Ni6Ge2Si (P-62m)

The starting structure is a calculated one from the Open Quantum Materials Database.

How was it computed?
Structure relaxed by PBEsol in our DFT code. Also run on that structure: the hybrid HSE06 (our DFT code). Relaxed separately: the machine-learned potential MACE-MPA-0.

Computing times, on virtual CPUs of a shared AMD EPYC server
Method | k-points | One run
PBEsol (our DFT code) | 6×6×11 | 71 s on 1 CPU
r2SCAN (VASP) | 6×6×11 | not given
HSE06 (our DFT code) | 6×6×10 | 2.7 min on 8 CPUs
MACE-MPA-0 | n/a | under 1 s on 1 CPU
One run is the wall time to compute the 9-atom cell from scratch, at fixed geometry with those k-points, plus any analysis of its bands, orbitals and charges, which differs between methods.

PBEsol: This metal's shear constants change too much with the k-mesh or smearing to give. The properties listed below are for a state with no moment on Ni. The resistivity is only the part that phonons cause in a perfect, ordered crystal, by the Boltzmann equation with harmonic phonons and no thermal expansion. In tests, half of 74 compounds measured 1.1 to 2 times r2SCAN's value, or 1.2 to 2.1 times PBEsol's, in part from their defects. A quarter measured more, carbides often several times as much, and a few about a third less than was computed. The mean over directions is the inverse of the mean conductivity, and is near a polycrystal's value. HSE06 tends to make a metal's bands too wide and its moments too large, so a GGA is often nearer to measurement. The density of states is a broadened average over interpolated bands, and can be 20% or more from the value at the Fermi level itself.

Where are the atoms?
The crystal is hexagonal, P-62m (No. 189), with a = 6.396 Å, c = 2.870 Å. Its sites are Si 1b (0, 0, 1/2); Ni 3f (0, 0.2765, 0), 3g (0, 0.6265, 1/2); Ge 2c (1/3, 2/3, 0).

What is known of its stability?
At 0 K, PBEsol finds no imaginary vibration in a supercell of 108 atoms.

What does the calculation predict?
Formation energy (eV/atom): PBEsol gives −0.454, MACE-MPA-0 gives −0.400
Volume per atom (Å³): PBEsol gives 11.29, MACE-MPA-0 gives 11.62
Resistivity from phonons at 300 K (mean over directions), in μΩ cm: PBEsol gives 16.6
Bulk modulus (GPa): PBEsol gives 187, MACE-MPA-0 gives 180
Density of states at E_F (states/eV per atom): PBEsol gives 0.32, HSE06 gives 0.24

It has no band gap in PBEsol, and the states at the Fermi level are mainly Ni d. It has none in HSE06 either.